Computed properties of Mn2FeCo (Pmmm)

The starting structure is that of Fe (Im-3m), with 1/2 of the Fe replaced by Mn and 1/4 of the Fe replaced by Co in one ordered arrangement.

How was it computed?
The geometry is from LDA (our DFT code, 420 eV cutoff) under symmetry constraints. Single-point runs followed with r2SCAN (our DFT code). Values from the machine-learned potential SevenNet-l3i5 follow a separate relaxation.

Computing times, on virtual CPUs of a shared Intel Xeon (Granite Rapids) server
Method | k-points | One run
LDA (our DFT code) | 15×10×10 | 85 s on 4 CPUs
r2SCAN (our DFT code) | 15×10×10 | 4.6 min on 2 CPUs
SevenNet-l3i5 | n/a | under 1 s on 1 CPU
One run is the wall time to compute the 4-atom cell from scratch, at fixed geometry with those k-points, plus any analysis of its bands, orbitals and charges, which differs between methods.

The density of states is a broadened average over interpolated bands, and can be 20% or more from the value at the Fermi level itself. The formation energy's elemental references include antiferromagnetic fcc Mn. Bulk Mn2FeCo was computed with parallel spins. At its relaxed geometry under LDA, one antiparallel start ends about 40 meV per magnetic atom higher, and no other order was tried. The k-mesh alone can make changes of about 3% in the density of states, so its trend here is hardly resolved.

Where are the atoms?
The crystal is orthorhombic, Pmmm (No. 47), with a = 2.696 Å, b = 3.901 Å, c = 3.953 Å. Its sites are Mn 1d (1/2, 0, 1/2), 1g (0, 1/2, 1/2); Fe 1a (0, 0, 0); Co 1f (1/2, 1/2, 0).

What does the calculation predict?
Property | LDA | SevenNet-l3i5 | r2SCAN
Formation energy (eV/atom) | 0.136 | 0.053 | n/a
Spin moment per atom (μB) | 1.53 | n/a | 1.71
Volume per atom (Å³) | 10.39 | 10.57 | n/a
Bulk modulus (GPa) | 255 | n/a | n/a
Density of states at E_F (states/eV per atom) | 1.48 | n/a | 0.49

It has no band gap in LDA, and the states at the Fermi level are mainly Mn d and Fe d. In VASP, LDA gives a density of states at E_F of 1.63 states/eV per atom. The force field MEAM disagrees on the volume per atom, giving 11.78 Å³.

What is known of its stability?
At 0 K, LDA finds no imaginary vibration at the zone centre, though SevenNet-l3i5 finds it unstable against strain. In LDA it is unstable against its elements.